Monoclinic AgP3O8 from first principles

The starting structure is a calculated one from the Open Quantum Materials Database.

How was it computed?
The geometry is from HSE06 (our DFT code, 420 eV cutoff) under symmetry constraints. Values from r2SCAN (our DFT code) and the machine-learned potential MACE-MPA-0 follow a separate relaxation.

Computing times, on virtual CPUs of a shared AMD EPYC server
Method | k-points | One run
HSE06 (our DFT code) | 6×6×3 | 73 s on 2 CPUs
HSE06 (VASP) | 4×4×2 | not given
r2SCAN (our DFT code) | 6×6×3 | 34 s on 1 CPU
mBEEF (VASP) | 6×6×3 | not given
r2SCAN+D3(BJ)-ATM (our DFT code) | 6×6×3 | 20 s on 1 CPU
HISS (our DFT code) | 4×4×2 | 58 s on 1 CPU
MACE-MPA-0 | n/a | under 1 s on 1 CPU
One run is the wall time to compute the 12-atom cell from scratch, at fixed geometry with those k-points, plus any analysis of its bands, orbitals and charges, which differs between methods. Semilocal runs correct the energies, forces and stresses of HSE06 (VASP) and HISS (our DFT code) for a coarse k-mesh, and a single run's time leaves them out.

The formation energy's elemental references include orthorhombic P.

Where are the atoms?
The crystal is monoclinic (C2/m). Its primitive cell in POSCAR format:
AgP3O8
1.0
3.8362 -2.4171 0.268
3.8362 2.4171 0.268
0.3696 0 8.2516
O P Ag
8 3 1
Direct
0.206 0.206 0.5426
0.794 0.794 0.4574
0.2486 0.2486 0.8485
0.7514 0.7514 0.1515
0.8067 0.2932 0.3546
0.1933 0.7068 0.6454
0.7068 0.1933 0.6454
0.2932 0.8067 0.3546
0 0 0.5
0.3287 0.3287 0.6778
0.6713 0.6713 0.3222
0 0 0

What does the calculation predict?
Property | HSE06 | r2SCAN | MACE-MPA-0
Band gap (eV) | 5.08 | 3.53 | n/a
Formation energy (eV/atom) | −1.856 | −1.906 | −1.901
Volume per atom (Å³) | 12.71 | 11.87 | 13.29
Harmonic-mean electron mass (m_e) | n/a | 0.548 | n/a
Highest TO phonon at Γ (cm⁻¹) | n/a | n/a | 1186

In HSE06 the gap is indirect; the valence edge is mainly Ag d; the conduction edge is mainly Ag s, O s and P s. Local-orbital LDA in the program GPAW disagrees on the harmonic-mean electron mass, giving 0.805 m_e.

What is known of its stability?
At 0 K, PBEsol in our DFT code finds it unstable, with imaginary vibration at the zone centre (down to 65i cm⁻¹).